Tetragonal LiCdBN2 from first principles

This crystal was modelled from LiMgBN2 (I-4m2) by replacing Mg by Cd.

Method
We optimised the atoms and lattice with plane-wave HSE06 in our DFT code, keeping the symmetry. We then ran RPA@r2SCAN (VASP) on the result. For comparison we relaxed it with r2SCAN (our DFT code) and the machine-learned potential PET-OMAD-S.

Computing times, on virtual CPUs of a shared AMD EPYC server
Method | k-points | One run
HSE06 (our DFT code) | 7×7×7 | 50 s on 2 CPUs
HSE06 (VASP) | 4×4×4 | not given
r2SCAN (our DFT code) | 7×7×7 | 22 s on 1 CPU
r2SCAN+rVV10 (VASP) | 7×7×7 | not given
TASK (VASP) | 7×7×7 | not given
HSEsol (VASP) | 4×4×4 | not given
RPA@r2SCAN (VASP) | n/a | not given
PET-OMAD-S | n/a | under 1 s on 1 CPU
One run is the wall time to compute the 5-atom cell from scratch, at fixed geometry with those k-points, plus any analysis of its bands, orbitals and charges, which differs between methods. Semilocal runs correct the energies, forces and stresses of HSE06 (VASP) and HSEsol (VASP) for a coarse k-mesh, and a single run's time leaves them out. The RPA's time for a cell covers about twenty starts of its program, on the primitive cell and several k-meshes, which count as one run.

The RPA's numerical error is about 5 meV per atom in a crystal with a clear gap and 15 in one without, or at times three times that, so it doesn't resolve smaller differences.

Structure
Tetragonal, I-4m2 (No. 119), with a = 4.010 Å, c = 9.150 Å
Li 2a (0, 0, 0)
B 2d (1/2, 0, 1/4)
N 4f (1/2, 0, 0.104)
Cd 2b (0, 0, 1/2)

Li has 4 N at 2.22 Å; Cd has 4 N at 2.22 Å.

Properties
Property | HSE06 | r2SCAN | RPA@r2SCAN | PET-OMAD-S
Band gap (eV) | 2.54 | 1.64 | n/a | n/a
Formation energy (eV/atom) | −0.442 | −0.525 | −0.458 | −0.453
Volume per atom (Å³) | 14.72 | 14.74 | n/a | 14.61
Bulk modulus (GPa) | 83 | 82 | n/a | 79
Harmonic-mean electron mass (m_e) | 0.470 | 0.453 | n/a | n/a
Harmonic-mean hole mass (m_e) | 0.85 | 0.91 | n/a | n/a
Shear modulus (GPa) | 22 | 19 | n/a | 17
Debye temperature from elasticity (K) | 337 | 317 | n/a | 301
Highest TO phonon at Γ (cm⁻¹) | n/a | n/a | n/a | 1674

In HSE06 the gap is indirect; the valence edge is mainly N p; the conduction edge is mainly N s and Cd s. Local-orbital LDA in the program SIESTA disagrees on the formation energy, giving −0.703 eV/atom. The cohesive energies that follow leave out zero-point motion and spin-orbit coupling. Auxiliary-field quantum Monte Carlo (AFQMC, in our DFT code with VASP) gives a cohesive energy of 4.18 ± 0.05 eV/atom at the HSE06 geometry, while PBEsol gives 4.51, r2SCAN gives 4.21, Hartree-Fock gives 2.60 and the RPA on Hartree-Fock's orbitals gives 3.86.

Stability
At 0 K, PBEsol in our DFT code finds no imaginary vibration at the zone centre.